Relaxed structures: InGaZnO4

Biaxial strain was applied to InGaZnO4 in the (0001) plane. Positive strain is tensile. The atoms and the rest of the lattice relaxed, so that the only stress is the imposed one.

InGaZnO4 (R3m), -1.5% biaxial strain in the (0001) plane, relaxed in PBE:
{"group": "R3m", "cell": {"a": 3.306, "c": 26.474}, "sites": [["Ga", "3a", 0, 0, 0.7871], ["In", "3a", 0, 0, 0.0032], ["O", "3a", 0, 0, 0.1206], ["O", "3a", 0, 0, 0.2949], ["O", "3a", 0, 0, 0.7116], ["O", "3a", 0, 0, 0.863], ["Zn", "3a", 0, 0, 0.2197]]}

InGaZnO4 (R3m), -0.75% biaxial strain in the (0001) plane, relaxed in PBE:
{"group": "R3m", "cell": {"a": 3.331, "c": 26.293}, "sites": [["Ga", "3a", 0, 0, 0.213], ["In", "3a", 0, 0, 0.9969], ["O", "3a", 0, 0, 0.1368], ["O", "3a", 0, 0, 0.2886], ["O", "3a", 0, 0, 0.7049], ["O", "3a", 0, 0, 0.8792], ["Zn", "3a", 0, 0, 0.7808]]}

InGaZnO4 (R3m), +0.75% biaxial strain in the (0001) plane, relaxed in PBE:
{"group": "R3m", "cell": {"a": 3.381, "c": 25.924}, "sites": [["Ga", "3a", 0, 0, 0.2129], ["In", "3a", 0, 0, 0.997], ["O", "3a", 0, 0, 0.1362], ["O", "3a", 0, 0, 0.2889], ["O", "3a", 0, 0, 0.7045], ["O", "3a", 0, 0, 0.8788], ["Zn", "3a", 0, 0, 0.7816]]}

InGaZnO4 (R3m), +1.5% biaxial strain in the (0001) plane, relaxed in PBE:
{"group": "R3m", "cell": {"a": 3.406, "c": 25.738}, "sites": [["Ga", "3a", 0, 0, 0.7871], ["In", "3a", 0, 0, 0.0029], ["O", "3a", 0, 0, 0.1215], ["O", "3a", 0, 0, 0.2956], ["O", "3a", 0, 0, 0.7109], ["O", "3a", 0, 0, 0.8641], ["Zn", "3a", 0, 0, 0.2179]]}

InGaZnO4 (R3m), +1.5% biaxial strain in the (0001) plane, other dimensions held, relaxed in PBE:
{"group": "R3m", "cell": {"a": 3.406, "c": 26.112}, "sites": [["Ga", "3a", 0, 0, 0.787], ["In", "3a", 0, 0, 0.0031], ["O", "3a", 0, 0, 0.1213], ["O", "3a", 0, 0, 0.2956], ["O", "3a", 0, 0, 0.7111], ["O", "3a", 0, 0, 0.8636], ["Zn", "3a", 0, 0, 0.2183]]}
